Tetragonal BaLaTi2O6 from first principles

The starting structure is a calculated one, made by putting other elements into a structure from the Materials Project or the Crystallography Open Database and relaxing it with the learned potential PET-OMat.

Our DFT code relaxed the cell in r2SCAN, with our DFT code's soft PAW datasets, plane waves to 500 eV, Gaussian smearing of 0.1 eV. A copy was also relaxed with PBEsol (our DFT code), the machine-learned potential MACE-MPA-0 and optPBE-vdW (VASP).

Computing times, on virtual CPUs of a shared AMD EPYC server
Method | k-points | One run
r2SCAN (our DFT code) | 9×9×4 | 46 s on 1 CPU
r2SCAN (VASP) | 9×9×4 | not given
PBEsol (our DFT code) | 9×9×4 | 28 s on 1 CPU
optPBE-vdW (VASP) | 9×9×4 | not given
r2SCAN (our DFT code, second run) | 9×9×4 | 21 s on 1 CPU
HSE06 (our DFT code) | 9×9×4 | 62 s on 6 CPUs
MACE-MPA-0 | n/a | under 1 s on 1 CPU
PBEsol+DMFT (w2dynamics) | 10×10×4 | not given
One run is the wall time to compute the 10-atom cell from scratch, at fixed geometry with those k-points, plus any analysis of its bands, orbitals and charges, which differs between methods. DMFT's k-points and times are for primitive cells, which can have fewer atoms, and one run covers its bands and all the iterations of its loop.

optPBE-vdW is a nonlocal van der Waals functional whose exchange was fitted to molecular dimers. The density of states is a broadened average over interpolated bands, and can be 20% or more from the value at the Fermi level itself.

data_BaLaTi2O6
_symmetry_space_group_name_H-M 'P4/mmm'
_symmetry_Int_Tables_number 123
_cell_length_a 3.97
_cell_length_b 3.97
_cell_length_c 7.905
_cell_angle_alpha 90
_cell_angle_beta 90
_cell_angle_gamma 90
loop_
_atom_site_label
_atom_site_fract_x
_atom_site_fract_y
_atom_site_fract_z
O1 0.5 0.5 0
O2 0.5 0.5 0.5
O3 0 0.5 0.267
Ti1 0.5 0.5 0.2531
Ba1 0 0 0
La1 0 0 0.5

At 0 K, PBEsol finds no imaginary vibration at the zone centre, though MACE-MPA-0 finds it unstable, with imaginary vibration in a supercell of 40 atoms (down to 75i cm⁻¹).

Property | r2SCAN | PBEsol | MACE-MPA-0 | optPBE-vdW
Formation energy (eV/atom) | −3.504 | −3.313 | −3.338 | −3.479
Volume per atom (Å³) | 12.46 | 12.21 | 12.77 | 12.76
Bulk modulus (GPa) | n/a | 189 | 177 | n/a
Density of states at E_F (states/eV per atom) | 0.27 | 0.26 | n/a | 0.29
Shear modulus (GPa) | n/a | 104 | 89 | n/a
Debye temperature from elasticity (K) | n/a | 581 | 544 | n/a

It has no band gap in r2SCAN, and the states at the Fermi level are mainly Ti d. It has none in HSE06 either. Dynamical mean-field theory (PBEsol+DMFT in w2dynamics; U = 4.6 eV and J = 0.57 eV on Ti d; a static U of 8 eV on O p; no 4f states) describes the paramagnet at 600 K. Such results depend on U and J, and some true Mott insulators stay metals. The paramagnet is a Fermi liquid. It has a mass enhancement of 1.4 and no large unscreened d moment.